Computed properties of Nb3WIr4Si4 (Pm)

This crystal was derived from Nb3WPd4Si4 (Pm; itself made from NbPdSi by substitution) by replacing Pd by Ir.

We optimised the atoms and lattice with plane-wave PBEsol in VASP, keeping the symmetry. For comparison we relaxed it with the machine-learned potential MACE-MPA-0.

Computing times, on virtual CPUs of a shared server
Method | k-points | One run
PBEsol (VASP) | 5×9×5 | 2.4 min on 4 CPUs
MACE-MPA-0 | n/a | under 1 s on 1 CPU
One run is the wall time to compute the 12-atom cell from scratch, at fixed geometry with those k-points, plus any analysis of its bands, orbitals and charges, which differs between methods.

The density of states is a broadened average over interpolated bands, and can be 20% or more from the value at the Fermi level itself. A review of the runs doubts the density of states, as the average over energy may be far from the value at the Fermi level itself, and can even change the other way.

The crystal is monoclinic (Pm). Its primitive cell in extended XYZ format, in Å:
12
Lattice="6.3571 0 0.0094 0 3.7768 0 0.0114 0 7.2311" pbc="T T T"
Si 1.513 0 6.323
Si 4.631 0 4.547
Si 4.872 1.888 0.891
Si 1.712 1.888 2.71
Nb 6.196 0 2.382
Nb 0.166 1.888 4.864
Nb 3.028 0 1.225
Ir 5.445 0 6.779
Ir 2.247 0 4.078
Ir 4.114 1.888 3.174
Ir 0.934 1.888 0.449
W 3.354 1.888 6.02

At 0 K, MACE-MPA-0 finds no imaginary vibration in a supercell of 48 atoms.

Property | Method and value
Formation energy (eV/atom) | PBEsol gives −0.788, MACE-MPA-0 gives −0.748
Volume per atom (Å³) | PBEsol gives 14.47, MACE-MPA-0 gives 14.72
Bulk modulus (GPa) | MACE-MPA-0 gives 271
Density of states within 0.4 eV of E_F (states/eV per atom) | PBEsol gives 0.46

It has no band gap in PBEsol, and the states at the Fermi level are mainly Nb d, Ir d and W d.